Relaxed structures: SnSi2

One point defect at a time was put into SnSi2: Si vacancy (next to 1 Si and 3 Sn); Si vacancy (next to 2 Si and 2 Sn); Sn vacancy. The perfect cell has 30 atoms. Its lattice was held, and the atoms relaxed.

SnSi2 (Cm), relaxed in PBE (VASP):
{"group": "Cm", "cell": {"a": 7.182, "b": 12.413, "c": 4.136, "beta": 125.16}, "sites": [["Si", "2a", 0.001, 0.5, 0.5009], ["Si", "2a", 0.282, 0, 0.7819], ["Si", "4b", 0.2333, 0.3443, 0.7334], ["Sn", "4b", 0.0002, 0.1642, 0.5002]]}

A neutral Si vacancy (next to 1 Si and 3 Sn) in SnSi2 (Cm), 30-atom cell, relaxed in PBE (VASP):
29
Lattice="6.2043 6.2066 2.9357 6.2043 -6.2066 2.9357 8.2723 0 -5.8713" pbc="T T T"
Si 6.201 0.031 -4.193
Si 10.347 0.039 -4.238
Sn 12.537 -4.144 -2.937
Si 8.272 0.025 -2.931
Si 12.378 -0.012 -2.912
Sn 12.389 4.206 -2.928
Si 16.554 -1.944 -1.602
Si 12.35 1.948 -1.562
Si 16.597 1.939 -1.557
Si 8.346 -1.912 -1.537
Si 12.347 -1.933 -1.52
Si 8.058 1.937 -1.539
Sn 5.777 2.033 -0.062
Si 10.349 -6.191 0.004
Sn 14.466 -2.07 -0.029
Sn 6.235 -2.037 -0.008
Sn 10.224 2.022 -0.001
Sn 14.476 2.062 0.005
Sn 10.343 -2.244 0.16
Si 6.172 4.263 1.344
Si 6.426 -4.27 1.373
Si 10.341 4.305 1.367
Si 14.509 -0.001 1.645
Si 6.161 0.011 1.653
Si 10.344 -0.026 1.652
Sn 8.702 -4.159 2.851
Si 8.273 0.02 2.93
Si 12.436 0.007 2.933
Sn 8.262 4.164 2.928

A neutral Si vacancy (next to 2 Si and 2 Sn) in SnSi2 (Cm), 30-atom cell, relaxed in PBE (VASP):
29
Lattice="6.2043 6.2066 2.9357 6.2043 -6.2066 2.9357 8.2723 0 -5.8713" pbc="T T T"
Si 6.227 0 -4.226
Si 10.297 0 -4.215
Sn 12.402 -4.164 -2.949
Si 4.195 0 -2.937
Si 8.262 0 -2.913
Si 12.342 0 -2.901
Sn 12.402 4.164 -2.949
Si 16.553 -1.929 -1.635
Si 16.553 1.929 -1.635
Si 8.353 -1.902 -1.512
Si 12.347 -1.928 -1.518
Si 8.353 1.902 -1.512
Si 12.347 1.928 -1.518
Sn 14.495 -2.06 -0.012
Sn 6.207 -2.033 -0.024
Sn 6.207 2.033 -0.024
Sn 14.495 2.06 -0.012
Sn 10.35 -1.762 0.233
Sn 10.35 1.762 0.233
Si 6.192 -4.291 1.3
Si 10.347 -4.218 1.325
Si 10.347 4.218 1.325
Si 6.192 4.291 1.3
Si 6.084 0 1.644
Si 14.581 0 1.62
Sn 8.282 -4.194 2.905
Si 8.081 0 2.91
Si 12.544 0 2.863
Sn 8.282 4.194 2.905

A neutral Sn vacancy in SnSi2 (Cm), 30-atom cell, relaxed in PBE (VASP):
29
Lattice="6.2043 6.2066 2.9357 6.2043 -6.2066 2.9357 8.2723 0 -5.8713" pbc="T T T"
Si 6.24 -0.05 -4.267
Si 10.311 0.056 -4.2
Si 12.388 0.059 -2.954
Sn 12.47 4.138 -3.022
Sn 12.495 -4.151 -2.932
Si 4.232 0.027 -2.915
Si 8.219 0.053 -2.887
Si 16.531 -1.972 -1.566
Si 12.451 -1.879 -1.592
Si 16.547 1.965 -1.556
Si 8.292 -1.935 -1.548
Si 7.6 1.926 -1.463
Si 12.219 1.964 -1.544
Sn 10.413 -2.073 0.037
Sn 6.202 -2.01 0.007
Sn 9.992 2.039 -0.003
Sn 14.401 2.044 -0.005
Sn 14.451 -2.088 0.061
Si 6.209 4.051 1.181
Si 6.37 -4.297 1.385
Si 11.015 -4.29 1.439
Si 10.301 4.284 1.376
Si 6.183 0.076 1.628
Si 10.318 0.001 1.673
Si 14.509 0.024 1.685
Sn 8.603 -4.169 2.881
Sn 8.18 4.202 2.91
Si 8.237 0.011 2.957
Si 12.426 -0.045 2.957
